Computed properties of Hf3Co2Ag3 (P-62m)

Hf3Co2Ag3 was built from Hf3Co2Cu3 (P-62m) by replacing Cu by Ag.

Method
VASP relaxed the cell in r2SCAN, with PBE PAW potentials (Co, Ag, Hf_pv), a 520 eV cutoff, Gaussian smearing of 0.1 eV. That geometry also served for the hybrid HSE06 (VASP). A copy was also relaxed with PBEsol (VASP) and the machine-learned potential SevenNet-0.

Computing times, on virtual CPUs of a shared Intel Xeon server
Method | k-points | One run
r2SCAN (VASP) | 7×7×12 | not given
r2SCAN (GPAW) | 7×7×12 | 2.7 min on 8 CPUs
PBEsol (VASP) | 7×7×12 | not given
r2SCAN+rVV10 (VASP) | 7×7×12 | not given
MS-B86bl (VASP) | 7×7×12 | not given
HSE06 (VASP) | 6×6×10 | not given
SevenNet-0 | n/a | under 1 s on 1 CPU
One run is the wall time to compute the 8-atom cell from scratch, at fixed geometry with those k-points, plus any analysis of its bands, orbitals and charges, which differs between methods. HSE06 (VASP) takes its exact exchange from every second k-point along each axis.

The properties listed below are for a state with no moment on Co. HSE06 tends to make a metal's bands too wide and its moments too large, so a GGA is often nearer to measurement. The density of states is a broadened average over interpolated bands, and can be 20% or more from the value at the Fermi level itself.

Structure
The crystal is hexagonal (P-62m). Its primitive cell in POSCAR format:
Hf3Co2Ag3
1.0
7.0842 0 0
-3.5421 6.1351 0
0 0 3.1034
Co Ag Hf
2 3 3
Direct
0.3333 0.6667 0.5
0.6667 0.3333 0.5
0.773 0 0.5
0.227 0.227 0.5
0 0.773 0.5
0.4278 0 0
0.5722 0.5722 0
0 0.4278 0

Stability
At 0 K, SevenNet-0 finds no imaginary vibration in a supercell of 32 atoms.

Properties
Property | r2SCAN | HSE06 | PBEsol | SevenNet-0
Formation energy (eV/atom) | −0.157 | n/a | −0.245 | −0.219
Volume per atom (Å³) | 16.86 | n/a | 16.50 | 17.54
Bulk modulus (GPa) | n/a | n/a | n/a | 113
Density of states at E_F (states/eV per atom) | 0.58 | 0.31 | 0.66 | n/a

It has no band gap in r2SCAN, and the states at the Fermi level are mainly Co d and Hf d. It has none in HSE06 either.